Crystal record: Na2LiAu3C6 (R32)

This crystal was modelled from LiAgC2 (P-6m2) by replacing 66.7% of the Li by Na in an ordered pattern, then replacing Ag by Au.

Structure relaxed by r2SCAN in our DFT code. Relaxed separately: the hybrid HSE06 (our DFT code) and PBEsol (our DFT code).

Computing times, on virtual CPUs of a shared AMD EPYC server
Method | k-points | One run
r2SCAN (our DFT code) | 4×4×4 | 48 s on 1 CPU
PBEsol (our DFT code) | 4×4×4 | 29 s on 1 CPU
r2SCAN+D4 (our DFT code) | 4×4×4 | 76 s on 1 CPU
HSE06 (our DFT code) | 3×3×3 | 96 s on 1 CPU
HISS (our DFT code) | 3×3×3 | 1.7 min on 1 CPU
One run is the wall time to compute the 12-atom cell from scratch, at fixed geometry with those k-points, plus any analysis of its bands, orbitals and charges, which differs between methods. Semilocal runs correct the energies, forces and stresses of HSE06 (our DFT code) and HISS (our DFT code) for a coarse k-mesh, and a single run's time leaves them out.

The formation energy's elemental references include diamond-cubic C. The HSE06 k-mesh is coarse, which can put its gap about 0.05 eV off.

The crystal is trigonal, R32 (No. 155, hexagonal axes), with a = 7.193 Å, c = 15.536 Å. Its sites are Li 3a (0, 0, 0); Na 6c (0, 0, 0.3510); C 18f (0.3112, 0.0103, 0.0397); Au 9e (0, 0.3626, 1/2). Na has 6 C at 2.58 to 2.61 Å; Li has 6 C at 2.29 Å.

Property | Method and value
Band gap (eV) | r2SCAN gives 1.94, HSE06 gives 2.81, PBEsol gives 1.62
Formation energy (eV/atom) | r2SCAN gives 0.160, HSE06 gives 0.225, PBEsol gives 0.336
Volume per atom (Å³) | r2SCAN gives 19.34, HSE06 gives 20.17, PBEsol gives 19.26
Mean static permittivity | r2SCAN gives 6.8, PBEsol gives 7.3
Bulk modulus (GPa) | HSE06 gives 40, PBEsol gives 39
Harmonic-mean electron mass (m_e) | r2SCAN gives 0.303, HSE06 gives 0.327, PBEsol gives 0.293

In r2SCAN the gap is indirect; the valence edge is mainly C p and Au d; the conduction edge is mainly C p and Au p. BLYP in the program VASP disagrees on the formation energy, giving −0.127 eV/atom. VdW-DF2 in the program VASP disagrees on the formation energy, giving −0.110 eV/atom.

At 0 K, r2SCAN finds no imaginary vibration at the zone centre. In r2SCAN it is unstable against its elements.